Monoclinic Ho2Mn4Tl5 from first principles

The starting structure is that of Ce2Pd4In5 (P21/m), with Ce replaced by Ho, Pd replaced by Mn, and In replaced by Tl.

Method
VASP relaxed the atoms and the lattice in PBE, with PBE PAW potentials (Mn_pv, Ho_3, Tl_d), a 520 eV cutoff, Gaussian smearing of 0.1 eV and 3×6×3 k-points along the computed cell's own vectors. The spins are collinear and spin–orbit coupling is left out, so no moment has an orbital part. An atom's moment is the part within a sphere round it, so the atoms' moments needn't add up to the cell's. In a test, such moments on V to Ni lay typically 0.2 to 0.4 μB from measured ordered moments. In a test, a search of spin orders like the one below ended with antiparallel spins for three in four known antiferromagnets, and with parallel ones for seven in eight ferromagnets.

Computing times, on virtual CPUs of a shared Intel Xeon server
Method | k-points | Work | Runs | Total CPU time
PBE (VASP) | 3×6×3 | 1 cell of 22 atoms, relaxed | 6 | 16 h
A total includes any relaxation, mostly from another method's geometry, and further runs for band edges, spin states, other properties or references, whose cells and meshes can differ.

The 4f electrons of Ho are frozen in the core, as in Ho³⁺, so no computed moment includes theirs. By Hund's rules the free ion has 10 μB, from spin and orbit together, and a crystal's field can lower that. The PBE formation energy is against the pure elements, each relaxed by the same method, and has no fitted corrections. In a test on known compounds, such values lay typically 0.05 eV per atom from measured enthalpies, and over 0.18 in one case of ten.

Structure
The crystal is monoclinic, P21/m (No. 11), with a = 10.539 Å, b = 4.574 Å, c = 10.560 Å, β = 103.8°. These and the sites are of the conventional cell, and the computed one has 22 atoms.

Element | Site | Position | Spin moment in PBE, without the 4f electrons of Ho (μB)
Mn | 2e | 0.0288, 1/4, 0.1694 | 3.61
Mn | 2e | 0.1685, 1/4, 0.5225 | 3.70
Mn | 2e | 0.5705, 1/4, 0.1999 | 3.68
Mn | 2e | 0.6692, 1/4, 0.4835 | 3.49
Ho | 2e | 0.3177, 1/4, 0.2998 | −0.25
Ho | 2e | 0.2220, 1/4, 0.9083 | −0.19
Tl | 2e | 0.0767, 3/4, 0.3529 | −0.04
Tl | 2e | 0.8390, 1/4, 0.3125 | −0.06
Tl | 2e | 0.4260, 3/4, 0.0717 | −0.04
Tl | 2e | 0.4578, 1/4, 0.6270 | −0.06
Tl | 2e | 0.1331, 3/4, 0.0804 | −0.04

Results
Property | Method and value
Net spin moment of the 22-atom cell, without the 4f electrons of Ho | PBE gives 28.62 μB
Formation energy | PBE gives 0.220 eV/atom
Volume | PBE gives 22.47 Å³ per atom

In PBE the state given has parallel spins, and no gap or one of under 0.1 eV. Its spins started with sizes of 4 μB on Mn. The crystal was first relaxed from a start with parallel spins, and two other patterns of signs were then tried at that geometry. The first state is the one given. The nearest other had antiparallel spins that don't cancel, with a net moment of 21.13 μB for this cell, and lay 22 meV per atom of Mn above it. An order that wasn't tried may lie lower. The relaxation kept the symmetry of the atoms and their starting spins. Any distortions of under 0.02 Å were then averaged out.

As the formation energy is positive, the crystal is unstable against its elements in this method.